Computed properties of Hf2TiVO8 (Pm)

The starting structure is that of TiO2 (Pnma), with 1/2 of the Ti replaced by Hf and 1/4 of the Ti replaced by V in one ordered arrangement.

Method
GPAW relaxed the cell in PBEsol, with GPAW's PBE PAW data sets, plane waves to 800 eV, Gaussian smearing of 0.02 eV. A copy was also relaxed with the machine-learned potential PET-OMat-S.

Computing times, on virtual CPUs of a shared server
Method | k-points | One run
PBEsol (GPAW) | 5×7×3 | 6 min on 8 CPUs
PET-OMat-S | n/a | under 1 s on 1 CPU
One run is the wall time to compute the 12-atom cell from scratch, at fixed geometry with those k-points, plus any analysis of its bands, orbitals and charges, which differs between methods.

The spins were started parallel, and another order may lie lower.

Properties
Property | Method and value
Band gap (eV) | PBEsol gives 0.15
Formation energy (eV/atom) | PBEsol gives −2.977
Spin moment per atom (μB) | PBEsol gives 0.08
Volume per atom (Å³) | PBEsol gives 18.25, PET-OMat-S gives 18.75
Bulk modulus (GPa) | PET-OMat-S gives 90

The PBEsol gap is so narrow that the bands may be crossed or inverted.

Stability
At 0 K, PET-OMat-S finds no imaginary vibration in a supercell of 48 atoms.

Structure
The crystal is monoclinic (Pm). Its primitive cell in POSCAR format:
Hf2TiVO8
1.0
-0.233 6.1712 0
0 0 -3.8412
-9.24 0.0012 0
O Ti V Hf
8 1 1 2
Direct
0.4381 0.5 0.9206
0.752 0 0.7394
0.2514 0.5 0.2623
0.56 0 0.075
0.9826 0.5 0.5847
0.2364 0 0.7209
0.7639 0.5 0.2724
0.0112 0 0.4231
0.003 0.5 0.3764
0.9993 0 0.6281
0.4861 0 0.8516
0.516 0.5 0.1455

Hf has 5 O at 1.91 to 2.15 Å; Ti has 5 O at 1.79 to 1.97 Å; V has 5 O at 1.72 to 1.97 Å.